Relaxed structures: BaSrF2Cl2

A uniaxial stress strained BaSrF2Cl2 along [010]. Positive strain is tensile. Indices refer to the conventional cell of the ordered crystal (Imma). On the tetragonal axes of the simpler crystal in which Sr and Ba aren't told apart, [010] is of the type <110>. The atoms and the rest of the lattice relaxed, so that the only stress is the imposed one.

BaSrF2Cl2 (Imma), relaxed in PBE+D3(BJ) (CP2K):
{"group": "Imma", "cell": {"a": 6.042, "b": 6.088, "c": 14.221}, "sites": [["Ba", "4e", 0, 0.25, 0.1441], ["Cl", "4e", 0, 0.25, 0.4307], ["Cl", "4e", 0, 0.25, 0.9247], ["F", "8g", 0.25, 0.0124, 0.75], ["Sr", "4e", 0, 0.25, 0.6533]]}

BaSrF2Cl2 (Imma), -1% uniaxial strain along [010], relaxed in PBE (VASP):
{"group": "Imma", "cell": {"a": 6.062, "b": 6.09, "c": 14.438}, "sites": [["Ba", "4e", 0, 0.25, 0.6052], ["Cl", "4e", 0, 0.25, 0.3205], ["Cl", "4e", 0, 0.25, 0.8246], ["F", "8f", 0.2381, 0, 0], ["Sr", "4e", 0, 0.25, 0.0963]]}

BaSrF2Cl2 (Imma), -1% uniaxial strain along [010], relaxed in PBE+D3(BJ) (CP2K):
{"group": "Imma", "cell": {"a": 6.027, "b": 6.049, "c": 14.29}, "sites": [["Ba", "4e", 0, 0.25, 0.606], ["Cl", "4e", 0, 0.25, 0.3195], ["Cl", "4e", 0, 0.25, 0.8247], ["F", "8f", 0.2376, 0, 0], ["Sr", "4e", 0, 0.25, 0.097]]}

BaSrF2Cl2 (Imma), -0.5% uniaxial strain along [010], relaxed in PBE (VASP):
{"group": "Imma", "cell": {"a": 6.085, "b": 6.092, "c": 14.401}, "sites": [["Ba", "4e", 0, 0.25, 0.6448], ["Cl", "4e", 0, 0.25, 0.4252], ["Cl", "4e", 0, 0.25, 0.9297], ["F", "8g", 0.25, 0.012, 0.25], ["Sr", "4e", 0, 0.25, 0.1538]]}

BaSrF2Cl2 (Imma), -0.5% uniaxial strain along [010], relaxed in PBE+D3(BJ) (CP2K):
{"group": "Imma", "cell": {"a": 6.046, "b": 6.058, "c": 14.255}, "sites": [["Ba", "4e", 0, 0.25, 0.644], ["Cl", "4e", 0, 0.25, 0.425], ["Cl", "4e", 0, 0.25, 0.9306], ["F", "8g", 0.25, 0.0124, 0.25], ["Sr", "4e", 0, 0.25, 0.1531]]}

BaSrF2Cl2 (Imma), +0.5% uniaxial strain along [010], relaxed in PBE (VASP):
{"group": "Imma", "cell": {"a": 6.077, "b": 6.154, "c": 14.329}, "sites": [["Ba", "4e", 0, 0.25, 0.1449], ["Cl", "4e", 0, 0.25, 0.43], ["Cl", "4e", 0, 0.25, 0.9247], ["F", "8g", 0.25, 0.012, 0.75], ["Sr", "4e", 0, 0.25, 0.654]]}

BaSrF2Cl2 (Imma), +0.5% uniaxial strain along [010], relaxed in PBE+D3(BJ) (CP2K):
{"group": "Imma", "cell": {"a": 6.039, "b": 6.118, "c": 14.187}, "sites": [["Ba", "4e", 0, 0.25, 0.3559], ["Cl", "4e", 0, 0.25, 0.0692], ["Cl", "4e", 0, 0.25, 0.5756], ["F", "8g", 0.25, 0.0124, 0.75], ["Sr", "4e", 0, 0.25, 0.8466]]}

BaSrF2Cl2 (Imma), +1% uniaxial strain along [010], relaxed in PBE (VASP):
{"group": "Imma", "cell": {"a": 6.073, "b": 6.184, "c": 14.294}, "sites": [["Ba", "4e", 0, 0.25, 0.1449], ["Cl", "4e", 0, 0.25, 0.4301], ["Cl", "4e", 0, 0.25, 0.9245], ["F", "8g", 0.25, 0.012, 0.75], ["Sr", "4e", 0, 0.25, 0.6541]]}

BaSrF2Cl2 (Imma), +1% uniaxial strain along [010], relaxed in PBE+D3(BJ) (CP2K):
{"group": "Imma", "cell": {"a": 6.035, "b": 6.149, "c": 14.153}, "sites": [["Ba", "4e", 0, 0.25, 0.3558], ["Cl", "4e", 0, 0.25, 0.0692], ["Cl", "4e", 0, 0.25, 0.5758], ["F", "8g", 0.25, 0.0124, 0.75], ["Sr", "4e", 0, 0.25, 0.8464]]}

BaSrF2Cl2 (Imma), +1% uniaxial strain along [010], other dimensions held, relaxed in PBE (VASP):
{"group": "Imma", "cell": {"a": 6.081, "b": 6.184, "c": 14.365}, "sites": [["Ba", "4e", 0, 0.25, 0.145], ["Cl", "4e", 0, 0.25, 0.4299], ["Cl", "4e", 0, 0.25, 0.9246], ["F", "8g", 0.25, 0.012, 0.75], ["Sr", "4e", 0, 0.25, 0.6545]]}

BaSrF2Cl2 (Imma), +1% uniaxial strain along [010], other dimensions held, relaxed in PBE+D3(BJ) (CP2K):
{"group": "Imma", "cell": {"a": 6.042, "b": 6.149, "c": 14.22}, "sites": [["Ba", "4e", 0, 0.25, 0.8558], ["Cl", "4e", 0, 0.25, 0.0757], ["Cl", "4e", 0, 0.25, 0.5692], ["F", "8g", 0.25, 0.0124, 0.25], ["Sr", "4e", 0, 0.25, 0.3462]]}
